Relaxed structures: H4MnO2Cl2

In H4MnO2Cl2, one Cl atom in 8 was replaced by S, Se or Br. All runs used one cell of 36 atoms, in which the atoms and the lattice relaxed.

S substituting for Cl in H4MnO2Cl2 (C2/m), 1 in 8, spin-polarized, not the ground state, relaxed in r2SCAN (VASP):
36
Lattice="7.3482 0 0.1139 0 -8.593 0 -2.2544 4.2965 -7.2383" pbc="T T T"
O 1.51 -2.101 -7.127
Mn 1.392 0 -7.147
O 1.51 2.101 -7.127
Mn 4.946 -4.297 -7.041
H -1.755 -1.573 -6.752
H -1.755 1.573 -6.752
H 2.007 -2.643 -6.472
H 2.007 2.643 -6.472
Cl -0.679 0 -5.647
S 3.033 -4.297 -5.451
Cl -0.838 -4.297 -5.176
Cl 2.848 0 -5.095
H 0.237 -5.91 -4.187
H 0.237 -2.683 -4.187
H 3.838 -1.706 -4.166
H 3.838 1.706 -4.166
O 4.351 -6.308 -3.565
Mn 4.333 -4.297 -3.633
O 4.351 -2.285 -3.565
O 0.7 -2.101 -3.553
O 0.7 2.101 -3.553
Mn 0.708 0 -3.519
H 1.237 -5.916 -2.977
H 1.237 -2.677 -2.977
H 4.878 -1.721 -2.962
H 4.878 1.721 -2.962
Cl 2.276 -4.297 -1.971
Cl 5.889 0 -2.002
Cl 5.68 -4.297 -1.643
Cl 2.085 0 -1.455
H 6.815 -5.923 -0.586
H 6.815 -2.67 -0.586
H 3.212 -7.007 -0.419
H 3.212 -1.586 -0.419
O 0.013 -6.47 -0.11
O 0.013 -2.123 -0.11

Se substituting for Cl in H4MnO2Cl2 (C2/m), 1 in 8, spin-polarized, not the ground state, relaxed in r2SCAN (VASP):
36
Lattice="7.352 0 0.1167 0 -8.6858 0 -2.2588 4.3429 -7.282" pbc="T T T"
O 1.44 -2.086 -7.203
Mn 1.37 0 -7.192
O 1.44 2.086 -7.203
Mn 5.007 -4.343 -7.127
H -1.734 -1.617 -6.781
H -1.734 1.617 -6.781
H 1.945 -2.634 -6.556
H 1.945 2.634 -6.556
Cl -0.703 0 -5.674
Se 2.957 -4.343 -5.522
Cl -0.86 -4.343 -5.187
Cl 2.818 0 -5.127
H 0.239 -5.985 -4.193
H 0.239 -2.701 -4.193
H 3.853 -1.733 -4.154
H 3.853 1.733 -4.154
Mn 4.376 -4.343 -3.598
Mn 0.706 0 -3.57
O 4.37 -6.385 -3.55
O 4.37 -2.301 -3.55
O 0.677 -2.113 -3.55
O 0.677 2.113 -3.55
H 1.233 -6.006 -2.983
H 1.233 -2.68 -2.983
H 4.899 -1.723 -2.961
H 4.899 1.723 -2.961
Cl 2.292 -4.343 -1.996
Cl 5.912 0 -2.011
Cl 5.711 -4.343 -1.594
Cl 2.1 0 -1.495
H 6.853 -6.005 -0.571
H 6.853 -2.681 -0.571
H 3.175 -7.037 -0.478
H 3.175 -1.649 -0.478
O 0.08 -6.555 -0.132
O 0.08 -2.131 -0.132

Se substituting for Cl in H4MnO2Cl2 (C2/m), 1 in 8, spin-polarized, not the ground state, relaxed in PBEsol (VASP):
36
Lattice="7.5109 0 0.0008 0 -8.4298 0 -2.1948 4.2149 -7.1566" pbc="T T T"
Mn 5.235 -4.215 -7.094
O 1.565 -2.036 -7.121
Mn 1.481 0 -7.11
O 1.565 2.036 -7.121
H -1.618 -1.529 -6.688
H -1.618 1.529 -6.688
H 2.101 -2.602 -6.482
H 2.101 2.602 -6.482
Cl -0.592 0 -5.635
Se 3.18 -4.215 -5.548
Cl -0.807 -4.215 -5.067
Cl 2.93 0 -5.064
H 0.274 -5.766 -4.157
H 0.274 -2.663 -4.157
H 3.968 -1.654 -4.172
H 3.968 1.654 -4.172
O 4.509 -6.203 -3.564
Mn 4.522 -4.215 -3.616
O 4.509 -2.227 -3.564
O 0.778 -2.067 -3.543
Mn 0.794 0 -3.519
O 0.778 2.067 -3.543
H 1.336 -5.777 -2.967
H 1.336 -2.652 -2.967
H 5.085 -1.638 -3.001
H 5.085 1.638 -3.001
Cl 6.122 0 -2.134
Cl 2.39 -4.215 -2.03
Cl 5.799 -4.215 -1.606
Cl 2.148 0 -1.457
H 6.975 -5.788 -0.675
H 6.975 -2.642 -0.675
H 3.203 -6.864 -0.516
H 3.203 -1.566 -0.516
O 0.092 -6.345 -0.154
O 0.092 -2.084 -0.154

Br substituting for Cl in H4MnO2Cl2 (C2/m), 1 in 8, spin-polarized, not the ground state, relaxed in r2SCAN (VASP):
36
Lattice="7.4126 0 0.2039 0 -8.6878 0 -2.3523 4.3439 -7.3907" pbc="T T T"
Mn 1.329 0 -7.274
H -1.79 -1.641 -6.803
H -1.79 1.641 -6.803
H 1.785 -2.698 -6.746
H 1.785 2.698 -6.746
Cl -0.757 0 -5.719
Br 2.889 -4.344 -5.637
Cl -0.943 -4.344 -5.269
Cl 2.755 0 -5.189
H 0.156 -5.982 -4.228
H 0.156 -2.706 -4.228
H 3.879 -1.651 -4.102
H 3.879 1.651 -4.102
O 0.661 -2.127 -3.625
Mn 0.681 0 -3.65
O 0.661 2.127 -3.625
O 4.4 -6.475 -3.498
Mn 4.426 -4.344 -3.469
O 4.4 -2.212 -3.498
H 1.19 -5.981 -3.046
H 1.19 -2.706 -3.046
H 4.925 -1.619 -2.928
H 4.925 1.619 -2.928
Cl 2.291 -4.344 -1.997
Cl 6.026 0 -1.886
Cl 2.122 0 -1.578
Cl 5.81 -4.344 -1.391
H 3.132 -7.007 -0.565
H 3.132 -1.681 -0.565
H 6.941 -5.989 -0.392
H 6.941 -2.698 -0.392
O 0.08 -6.564 -0.033
O 0.08 -2.124 -0.033
Mn 0.069 0 -0.018
O 3.628 -6.446 0.061
O 3.628 -2.241 0.061
